Relaxed structures: PtZn8

In PtZn8, a fraction x of the Zn atoms was replaced by Co. Every composition used one cell of 9 atoms with 8 of these sites, and the atoms and the lattice relaxed.

PtZn8 (I4/mmm), relaxed in PBEsol (VASP):
{"group": "I4/mmm", "cell": {"a": 8.135, "c": 3.766}, "sites": [["Pt", "2a", 0, 0, 0], ["Zn", "8h", 0.1667, 0.1667, 0.5], ["Zn", "8i", 0, 0.3343, 0]]}
